Relaxed structures: ZrPtZn

In ZrPtZn, a fraction x of the Zr atoms was replaced by Hf. Every composition used one cell of 9 atoms with 3 of these sites, and the atoms and the lattice relaxed.

ZrPtZn (P-62m), relaxed in PBEsol:
{"group": "P-62m", "cell": {"a": 7.13, "c": 3.477}, "sites": [["Pt", "1a", 0, 0, 0], ["Pt", "2d", "1/3", "2/3", 0.5], ["Zn", "3g", 0, 0.2674, 0.5], ["Zr", "3f", 0, 0.6042, 0]]}

ZrPtZn (P-62m), relaxed in HSE06:
{"group": "P-62m", "cell": {"a": 7.181, "c": 3.51}, "sites": [["Pt", "1a", 0, 0, 0], ["Pt", "2d", "1/3", "2/3", 0.5], ["Zn", "3g", 0, 0.2659, 0.5], ["Zr", "3f", 0, 0.6023, 0]]}

HfZr2Pt3Zn3 (Amm2), relaxed in PBEsol:
{"group": "Amm2", "cell": {"a": 3.469, "b": 12.309, "c": 7.134}, "sites": [["Hf", "2a", 0, 0, 0.3949], ["Pt", "2a", 0, 0, 0.0024], ["Pt", "4e", 0.5, 0.1652, 0.499], ["Zn", "2b", 0.5, 0, 0.7335], ["Zn", "4e", 0.5, 0.1344, 0.1334], ["Zr", "4d", 0, 0.1979, 0.8021]]}

HfZr2Pt3Zn3 (Amm2), relaxed in HSE06:
{"group": "Amm2", "cell": {"a": 3.505, "b": 12.39, "c": 7.192}, "sites": [["Hf", "2a", 0, 0, 0.3967], ["Pt", "2a", 0, 0, 0.0018], ["Pt", "4e", 0.5, 0.1655, 0.4992], ["Zn", "2b", 0.5, 0, 0.735], ["Zn", "4e", 0.5, 0.1334, 0.1328], ["Zr", "4d", 0, 0.1992, 0.8013]]}

Hf2ZrPt3Zn3 (Amm2), relaxed in PBEsol:
{"group": "Amm2", "cell": {"a": 3.46, "b": 12.342, "c": 7.097}, "sites": [["Hf", "4d", 0, 0.1974, 0.1975], ["Pt", "2a", 0, 0, 0.0023], ["Pt", "4e", 0.5, 0.1681, 0.4991], ["Zn", "2b", 0.5, 0, 0.2692], ["Zn", "4e", 0.5, 0.1335, 0.8656], ["Zr", "2a", 0, 0, 0.6041]]}

HfPtZn (P-62m), relaxed in PBEsol:
{"group": "P-62m", "cell": {"a": 7.104, "c": 3.449}, "sites": [["Hf", "3f", 0, 0.6052, 0], ["Pt", "1a", 0, 0, 0], ["Pt", "2d", "1/3", "2/3", 0.5], ["Zn", "3g", 0, 0.2684, 0.5]]}

HfPtZn (P-62m), relaxed in HSE06:
{"group": "P-62m", "cell": {"a": 7.16, "c": 3.489}, "sites": [["Hf", "3f", 0, 0.6027, 0], ["Pt", "1a", 0, 0, 0], ["Pt", "2d", "1/3", "2/3", 0.5], ["Zn", "3g", 0, 0.2664, 0.5]]}
